Magnetic moments of Fe2Au7Cu19 (P4mm)

The starting structure is that of PdCu3 (P4mm), with the Cu on one of its sites replaced by Fe, and Pd replaced by Au.

Method
VASP relaxed the atoms and the lattice in PBE, with PBE PAW potentials (Fe_pv, Cu, Au), a 520 eV cutoff, Gaussian smearing of 0.1 eV and 7×7×1 k-points along the computed cell's own vectors. The spins are collinear and spin–orbit coupling is left out, so no moment has an orbital part. An atom's moment is the part within a sphere round it, so the atoms' moments needn't add up to the cell's. In a test, such moments on V to Ni lay typically 0.2 to 0.4 μB from measured ordered moments. In a test, a search of spin orders like the one below ended with antiparallel spins for three in four known antiferromagnets, and with parallel ones for seven in eight ferromagnets.

Computing times, on virtual CPUs of a shared Intel Xeon server
Method | k-points | Work | Runs | Total CPU time
PBE (VASP) | 7×7×1 | 1 cell of 28 atoms, relaxed | 3 | 4.8 h
A total includes any relaxation, mostly from another method's geometry, and further runs for band edges, spin states, other properties or references, whose cells and meshes can differ.

The PBE formation energy is against the pure elements, each relaxed by the same method, and has no fitted corrections. In a test on known compounds, such values lay typically 0.05 eV per atom from measured enthalpies, and over 0.18 in one case of ten. It doesn't show whether the crystal is stable against other compounds.

Structure
The crystal is tetragonal, P4mm (No. 99), with a = 3.772 Å, c = 26.645 Å. These and the sites are of the conventional cell, and the computed one has 28 atoms.

Element | Site | Position | Spin moment in PBE (μB)
Fe | 2c | 0, 1/2, 0.6410 | 2.84
Cu | 1b | 1/2, 1/2, 0.9980 | 0.01
Cu | 1b | 1/2, 1/2, 0.2836 | 0.01
Cu | 2c | 0, 1/2, 0.9272 | 0.01
Cu | 1a | 0, 0, 0.5687 | 0.05
Cu | 2c | 0, 1/2, 0.7848 | 0.00
Cu | 2c | 0, 1/2, 0.3547 | 0.01
Cu | 2c | 0, 1/2, 0.2123 | 0.01
Cu | 2c | 0, 1/2, 0.4971 | 0.01
Cu | 2c | 0, 1/2, 0.0699 | 0.01
Cu | 1a | 0, 0, 0.7126 | 0.05
Cu | 1b | 1/2, 1/2, 0.1409 | 0.01
Cu | 1a | 0, 0, 0.8565 | 0.01
Cu | 1b | 1/2, 1/2, 0.4266 | 0.01
Au | 1a | 0, 0, 0.4257 | 0.01
Au | 1a | 0, 0, 0.1411 | 0.01
Au | 1b | 1/2, 1/2, 0.7134 | 0.04
Au | 1b | 1/2, 1/2, 0.8557 | 0.01
Au | 1b | 1/2, 1/2, 0.5687 | 0.04
Au | 1a | 0, 0, 0.9988 | 0.01
Au | 1a | 0, 0, 0.2834 | 0.01

Results
Net spin moment of the 28-atom cell: PBE gives 6.05 μB
Formation energy: PBE gives −0.018 eV/atom
Volume: PBE gives 13.54 Å³ per atom

In PBE the state given has parallel spins, and no gap or one of under 0.1 eV. Its spins started with sizes of 3 μB on Fe. The crystal was first relaxed from a start with parallel spins, and one other pattern of signs was then tried at that geometry. The first state is the one given. The other had antiparallel spins that cancel, and lay 382 meV per atom of Fe above it. An order that wasn't tried may lie lower. The relaxation kept the symmetry of the atoms and their starting spins. Any distortions of under 0.02 Å were then averaged out.